Relaxed structures: Hf3Ni2Si3

Biaxial strain was applied to Hf3Ni2Si3 in the (100) plane. Positive strain is tensile. The atoms and the rest of the lattice relaxed, so that the only stress is the imposed one.

Hf3Ni2Si3 (Cmcm), relaxed in PBEsol (VASP):
{"group": "Cmcm", "cell": {"a": 3.812, "b": 9.734, "c": 12.812}, "sites": [["Hf", "4c", 0, 0.1343, 0.75], ["Hf", "8f", 0, 0.4268, 0.6177], ["Ni", "8f", 0, 0.2814, 0.0896], ["Si", "4c", 0, 0.1597, 0.25], ["Si", "8f", 0, 0.1125, 0.5406]]}

Hf3Ni2Si3 (Cmcm), +1.2% biaxial strain in the (100) plane, relaxed in PBEsol (VASP):
{"group": "Cmcm", "cell": {"a": 3.773, "b": 9.85, "c": 12.965}, "sites": [["Hf", "4c", 0, 0.1334, 0.75], ["Hf", "8f", 0, 0.4277, 0.6179], ["Ni", "8f", 0, 0.2799, 0.0896], ["Si", "4c", 0, 0.1606, 0.25], ["Si", "8f", 0, 0.1121, 0.5404]]}

Hf3Ni2Si3 (Cmcm), +2.4% biaxial strain in the (100) plane, relaxed in PBEsol (VASP):
{"group": "Cmcm", "cell": {"a": 3.735, "b": 9.967, "c": 13.119}, "sites": [["Hf", "4c", 0, 0.1328, 0.75], ["Hf", "8f", 0, 0.4288, 0.6182], ["Ni", "8f", 0, 0.2783, 0.0895], ["Si", "4c", 0, 0.1613, 0.25], ["Si", "8f", 0, 0.1116, 0.5402]]}

Hf3Ni2Si3 (Cmcm), +3.6% biaxial strain in the (100) plane, relaxed in PBEsol (VASP):
{"group": "Cmcm", "cell": {"a": 3.697, "b": 10.084, "c": 13.273}, "sites": [["Hf", "4c", 0, 0.1323, 0.75], ["Hf", "8f", 0, 0.4299, 0.6184], ["Ni", "8f", 0, 0.2767, 0.0895], ["Si", "4c", 0, 0.162, 0.25], ["Si", "8f", 0, 0.1111, 0.54]]}

Hf3Ni2Si3 (Cmcm), +3.6% biaxial strain in the (100) plane, other dimensions held, relaxed in PBEsol (VASP):
{"group": "Cmcm", "cell": {"a": 3.812, "b": 10.084, "c": 13.273}, "sites": [["Hf", "4c", 0, 0.133, 0.75], ["Hf", "8f", 0, 0.4279, 0.6179], ["Ni", "8f", 0, 0.2791, 0.0894], ["Si", "4c", 0, 0.1616, 0.25], ["Si", "8f", 0, 0.1122, 0.5405]]}
